Relaxed structures: Ce2O2S

Films of Ce2O2S were cut with (11-20) or (10-11) faces. Each has the bulk's composition, and bare surfaces. The in-plane lattice was held at the bulk's, and all atoms relaxed.

Ce2O2S (P-3m1), spin-polarized, relaxed in PBEsol:
{"group": "P-3m1", "cell": {"a": 3.902, "c": 6.691}, "sites": [["Ce", "2d", "1/3", "2/3", 0.279], ["O", "2d", "1/3", "2/3", 0.6289], ["S", "1a", 0, 0, 0]]}

The (11-20) surface of Ce2O2S (P-3m1), 7.8 Å film, spin-polarized, relaxed in PBEsol:
20
Lattice="6.6907 0 0 0 6.7585 0 0 0 18.853" pbc="T T F"
S 0 3.379 6.468
O 2.548 1.064 6.59
O 4.143 5.695 6.59
Ce 4.766 1.105 6.665
Ce 1.925 5.653 6.665
S 0 0 8.446
Ce 1.827 2.249 8.386
O 4.209 2.257 8.448
O 2.482 4.502 8.448
Ce 4.864 4.51 8.386
O 2.482 1.122 10.405
S 0 3.379 10.407
O 4.209 5.636 10.405
Ce 4.864 1.131 10.467
Ce 1.827 5.628 10.467
Ce 1.925 2.274 12.188
Ce 4.766 4.484 12.188
O 4.143 2.315 12.263
O 2.548 4.443 12.263
S 0 0 12.385

The (10-11) surface of Ce2O2S (P-3m1), 12.1 Å film, spin-polarized, relaxed in PBEsol:
20
Lattice="7.7454 0 0 -0.9829 3.7762 0 0 0 24.3878" pbc="T T F"
Ce 0.537 2.156 6.695
O 1.088 0.283 7.735
O 2.411 2.643 7.655
S 5.835 1.519 7.752
Ce 3.229 0.84 8.778
Ce 6.358 3.671 9.546
O 1.676 0.436 10.52
S 3.813 3.009 10.698
O 6.931 1.804 10.835
Ce 1.223 2.334 11.82
Ce 5.422 1.411 12.568
O -0.286 1.941 13.553
S 2.832 0.737 13.69
O 4.969 3.309 13.868
Ce 0.287 0.075 14.842
Ce 3.416 2.905 15.61
S 0.81 2.227 16.636
O 4.234 1.102 16.733
O 5.557 3.462 16.653
Ce 6.107 1.59 17.692
